Relaxed structures: TaNbAsP

The amount of Si in TaNbAsP was varied, by putting it in place of one P atom (next to 2 Nb and 4 Ta) in cells of 24 and 16 atoms. In each cell the atoms and the lattice relaxed.

TaNbAsP (Cm), relaxed in PBE (VASP):
{"group": "Cm", "cell": {"a": 12.067, "b": 3.404, "c": 6.812, "beta": 106.25}, "sites": [["As", "2a", 0.1675, 0.5, 0.5852], ["As", "2a", 0.4182, 0.5, 0.459], ["Nb", "2a", 0.0006, 0.5, 0.239], ["Nb", "2a", 0.4993, 0, 0.7618], ["P", "2a", 0.1673, 0.5, 0.0818], ["P", "2a", 0.4169, 0.5, 0.9597], ["Ta", "2a", 0.2472, 0, 0.3631], ["Ta", "2a", 0.2524, 0, 0.8851]]}

Si substituting for P (next to 2 Nb and 4 Ta) in TaNbAsP (Cm), 16.7% Si, relaxed in PBE (VASP):
24
Lattice="-1.9121 3.4169 6.5832 -6.0033 -5.1259 0.0263 6.0029 -5.1255 -0.026" pbc="T T T"
P 0.933 -6.834 0.262
P -5.097 -5.141 0.287
P 0.909 -3.403 0.257
Ta -3.245 -6.834 0.764
Ta 2.742 -5.103 0.762
Ta -3.262 -3.441 0.782
Nb -0.454 -8.543 1.561
Nb -0.446 -5.121 1.561
Nb -0.43 -1.714 1.593
As -2.799 -5.123 2.743
As 3.195 -3.41 2.722
As -2.797 -1.72 2.734
As -0.057 -6.833 3.542
As -0.044 -3.424 3.578
As -0.059 0.006 3.553
Ta 1.82 -5.15 4.157
Ta -4.186 -3.416 4.213
Ta 1.814 -1.686 4.161
Nb -1.461 -5.131 5.019
Nb -1.463 -1.706 5.015
Nb -1.438 1.713 4.997
P -3.771 -5.137 6.05
Si 2.236 -3.417 6.028
P -3.769 -1.699 6.051

Si substituting for P (next to 2 Nb and 4 Ta) in TaNbAsP (Cm), 25% Si, relaxed in PBE (VASP):
16
Lattice="-6.0197 1.7079 0.0273 0.0004 6.8332 0.0005 1.9188 3.4163 -6.5899" pbc="T T T"
P -3.198 5.12 -6.307
P -3.169 8.545 -6.299
Ta -1.349 6.807 -5.804
Ta -1.352 10.274 -5.805
Nb 1.461 5.125 -5.026
Nb -4.533 10.249 -4.971
As -0.882 8.541 -3.86
As -0.891 5.124 -3.831
As -4.138 5.125 -2.993
As -4.167 8.541 -3.002
Ta -2.277 3.391 -2.404
Ta -2.276 6.858 -2.399
Nb 0.443 1.712 -1.571
Nb -5.542 6.829 -1.553
P -1.87 1.71 -0.534
Si -1.859 5.123 -0.53
